Orthorhombic TiTa2Al9 from first principles

The starting structure is that of TaAl3 (I4/mmm), with 1/3 of the Ta replaced by Ti in one ordered arrangement.

How was it computed?
PBEsol: plane-wave DFT, gave the structure
PET-OMat-S: machine-learned potential, relaxed for itself
r2SCAN: meta-GGA DFT, relaxed for itself

Computing times, on virtual CPUs of a shared Intel Xeon (Granite Rapids) server
Method | k-points | One run
PBEsol | 7×7×7 | 69 s on 1 CPU
r2SCAN | 7×7×7 | 73 s on 1 CPU
PET-OMat-S | n/a | under 1 s on 1 CPU
One run is the wall time to compute the 12-atom cell from scratch, at fixed geometry with those k-points, plus any analysis of its bands, orbitals and charges, which differs between methods.

The density of states is a broadened average over interpolated bands, and can be 20% or more from the value at the Fermi level itself. The k-mesh alone can make changes of about 3% in the density of states, so its trend here is hardly resolved.

Where are the atoms?
The crystal is orthorhombic (Fmmm). Its primitive cell in fractional coordinates:
a, b, c = 5.05, 5.05, 8.545 Å; α, β, γ = 99.75°, 80.25°, 64.72°
Al 0.6649 0.3351 0.6701
Al 0.5831 0.9169 0.8338
Al 0.0831 0.4169 0.8338
Al 0 0 0
Al 0.9169 0.5831 0.1662
Al 0.4169 0.0831 0.1662
Al 0.3351 0.6649 0.3299
Al 0.25 0.25 0.5
Al 0.75 0.75 0.5
Ti 0.5 0.5 0
Ta 0.1671 0.8329 0.6657
Ta 0.8329 0.1671 0.3343

What is known of its stability?
At 0 K, PBEsol finds no imaginary vibration at the zone centre.

What does the calculation predict?
Property | PBEsol | PET-OMat-S | r2SCAN
Formation energy (eV/atom) | −0.358 | −0.348 | −0.399
Volume per atom (Å³) | 15.58 | 15.94 | 15.65
Bulk modulus (GPa) | 130 | 123 | n/a
Density of states within 0.4 eV of E_F (states/eV per atom) | 0.27 | n/a | 0.25

It has no band gap in PBEsol, and the states at the Fermi level are mainly Ta d and Ti d. The force field EAM disagrees on the bulk modulus, giving 48 GPa.